Relaxed structures: GaTe

In GaTe, every Ga atom was replaced by Al or In. Each began in the structure of GaTe, and the atoms and the lattice relaxed within its symmetry.

GaTe (C2/m), relaxed in rev-vdW-DF2 (Quantum ESPRESSO):
{"group": "C2/m", "cell": {"a": 17.32, "b": 4.135, "c": 10.466, "beta": 103.34}, "sites": [["Ga", "4i", 0.0633, 0.5, 0.0819], ["Ga", "4i", 0.1364, 0, 0.4193], ["Ga", "4i", 0.2413, 0, 0.2984], ["Te", "4i", 0.0384, 0.5, 0.3292], ["Te", "4i", 0.1567, 0, 0.6804], ["Te", "4i", 0.1579, 0, 0.0477]]}

GaTe (C2/m), relaxed in LDA (GPAW):
{"group": "C2/m", "cell": {"a": 16.823, "b": 4.06, "c": 10.22, "beta": 102.64}, "sites": [["Ga", "4i", 0.0636, 0.5, 0.0826], ["Ga", "4i", 0.1364, 0, 0.4213], ["Ga", "4i", 0.2431, 0, 0.2987], ["Te", "4i", 0.0381, 0.5, 0.3311], ["Te", "4i", 0.1545, 0, 0.6828], ["Te", "4i", 0.1592, 0, 0.0485]]}

GaTe (C2/m), relaxed in PBEsol+D3(BJ) (SIESTA):
{"group": "C2/m", "cell": {"a": 16.547, "b": 4.075, "c": 10.128, "beta": 100.95}, "sites": [["Ga", "4i", 0.0638, 0.5, 0.082], ["Ga", "4i", 0.1362, 0, 0.4246], ["Ga", "4i", 0.2455, 0, 0.2977], ["Te", "4i", 0.0361, 0.5, 0.3348], ["Te", "4i", 0.1498, 0, 0.6884], ["Te", "4i", 0.1625, 0, 0.0456]]}

AlTe (C2/m), relaxed in r2SCAN+D3(BJ) (VASP):
{"group": "C2/m", "cell": {"a": 18.002, "b": 4.091, "c": 10.708, "beta": 106.74}, "sites": [["Al", "4i", 0.0655, 0.5, 0.0864], ["Al", "4i", 0.1411, 0, 0.4216], ["Al", "4i", 0.2448, 0, 0.304], ["Te", "4i", 0.0456, 0.5, 0.326], ["Te", "4i", 0.1556, 0, 0.057], ["Te", "4i", 0.1572, 0, 0.676]]}

AlTe (C2/m), relaxed in rev-vdW-DF2 (Quantum ESPRESSO):
{"group": "C2/m", "cell": {"a": 17.847, "b": 4.114, "c": 10.648, "beta": 105.51}, "sites": [["Al", "4i", 0.0655, 0.5, 0.0861], ["Al", "4i", 0.1407, 0, 0.4234], ["Al", "4i", 0.2458, 0, 0.3026], ["Te", "4i", 0.0438, 0.5, 0.3289], ["Te", "4i", 0.1546, 0, 0.6801], ["Te", "4i", 0.1575, 0, 0.0544]]}

AlTe (C2/m), relaxed in LDA (GPAW):
{"group": "C2/m", "cell": {"a": 17.357, "b": 4.057, "c": 10.427, "beta": 105.08}, "sites": [["Al", "4i", 0.0666, 0.5, 0.0868], ["Al", "4i", 0.143, 0, 0.4275], ["Al", "4i", 0.2496, 0, 0.3029], ["Te", "4i", 0.0454, 0.5, 0.3315], ["Te", "4i", 0.1502, 0, 0.6834], ["Te", "4i", 0.1597, 0, 0.0549]]}

AlTe (C2/m), relaxed in PBEsol+D3(BJ) (SIESTA):
{"group": "C2/m", "cell": {"a": 16.985, "b": 4.059, "c": 10.321, "beta": 104.47}, "sites": [["Al", "4i", 0.0678, 0.5, 0.0871], ["Al", "4i", 0.1478, 0, 0.4342], ["Al", "4i", 0.2451, 0.5, 0.6981], ["Te", "4i", 0.0476, 0.5, 0.3358], ["Te", "4i", 0.1428, 0, 0.6886], ["Te", "4i", 0.1632, 0, 0.0522]]}

InTe (C2/m), relaxed in rev-vdW-DF2 (Quantum ESPRESSO):
{"group": "C2/m", "cell": {"a": 18.087, "b": 4.368, "c": 10.927, "beta": 99.76}, "sites": [["In", "4i", 0.0673, 0.5, 0.0868], ["In", "4i", 0.1342, 0, 0.4316], ["In", "4i", 0.2489, 0.5, 0.7054], ["Te", "4i", 0.036, 0.5, 0.3394], ["Te", "4i", 0.1444, 0, 0.6956], ["Te", "4i", 0.1659, 0, 0.0471]]}

InTe (C2/m), relaxed in LDA (GPAW):
{"group": "C2/m", "cell": {"a": 17.434, "b": 4.278, "c": 10.616, "beta": 98.81}, "sites": [["In", "4i", 0.0674, 0.5, 0.0865], ["In", "4i", 0.1339, 0, 0.4329], ["In", "4i", 0.2472, 0.5, 0.7057], ["Te", "4i", 0.0352, 0.5, 0.3411], ["Te", "4i", 0.1419, 0, 0.6978], ["Te", "4i", 0.1676, 0, 0.0468]]}

InTe (C2/m), relaxed in PBEsol+D3(BJ) (SIESTA):
{"group": "C2/m", "cell": {"a": 17.219, "b": 4.292, "c": 10.563, "beta": 97.26}, "sites": [["In", "4i", 0.0675, 0.5, 0.0868], ["In", "4i", 0.135, 0, 0.4377], ["In", "4i", 0.2438, 0.5, 0.7081], ["Te", "4i", 0.0344, 0.5, 0.3455], ["Te", "4i", 0.1359, 0, 0.7052], ["Te", "4i", 0.1706, 0, 0.0439]]}

AlTe (C2/m), held on the lattice of GaTe, relaxed in r2SCAN+D3(BJ) (VASP) (doubtful):
{"group": "C2/m", "cell": {"a": 17.581, "b": 4.086, "c": 10.539, "beta": 105.28}, "sites": [["Al", "4i", 0.0659, 0.5, 0.0862], ["Al", "4i", 0.1407, 0, 0.4238], ["Al", "4i", 0.2467, 0, 0.3024], ["Te", "4i", 0.0444, 0.5, 0.329], ["Te", "4i", 0.1539, 0, 0.6799], ["Te", "4i", 0.1578, 0, 0.0551]]}

AlTe (C2/m), held on the lattice of GaTe, relaxed in rev-vdW-DF2 (Quantum ESPRESSO):
{"group": "C2/m", "cell": {"a": 17.317, "b": 4.135, "c": 10.464, "beta": 103.32}, "sites": [["Al", "4i", 0.0657, 0.5, 0.0864], ["Al", "4i", 0.1399, 0, 0.4268], ["Al", "4i", 0.2482, 0, 0.3008], ["Te", "4i", 0.0427, 0.5, 0.3338], ["Te", "4i", 0.1509, 0, 0.6854], ["Te", "4i", 0.1601, 0, 0.0533]]}

AlTe (C2/m), held on the lattice of GaTe, relaxed in LDA (GPAW):
{"group": "C2/m", "cell": {"a": 16.824, "b": 4.061, "c": 10.221, "beta": 102.65}, "sites": [["Al", "4i", 0.0666, 0.5, 0.0872], ["Al", "4i", 0.1423, 0, 0.4315], ["Al", "4i", 0.2478, 0.5, 0.6992], ["Te", "4i", 0.0442, 0.5, 0.3372], ["Te", "4i", 0.146, 0, 0.6899], ["Te", "4i", 0.1626, 0, 0.0537]]}

AlTe (C2/m), held on the lattice of GaTe, relaxed in PBEsol+D3(BJ) (SIESTA):
{"group": "C2/m", "cell": {"a": 16.533, "b": 4.075, "c": 10.129, "beta": 100.93}, "sites": [["Al", "4i", 0.0667, 0.5, 0.0882], ["Al", "4i", 0.1462, 0, 0.4387], ["Al", "4i", 0.2431, 0.5, 0.7004], ["Te", "4i", 0.0469, 0.5, 0.344], ["Te", "4i", 0.1399, 0, 0.6973], ["Te", "4i", 0.1654, 0, 0.054]]}
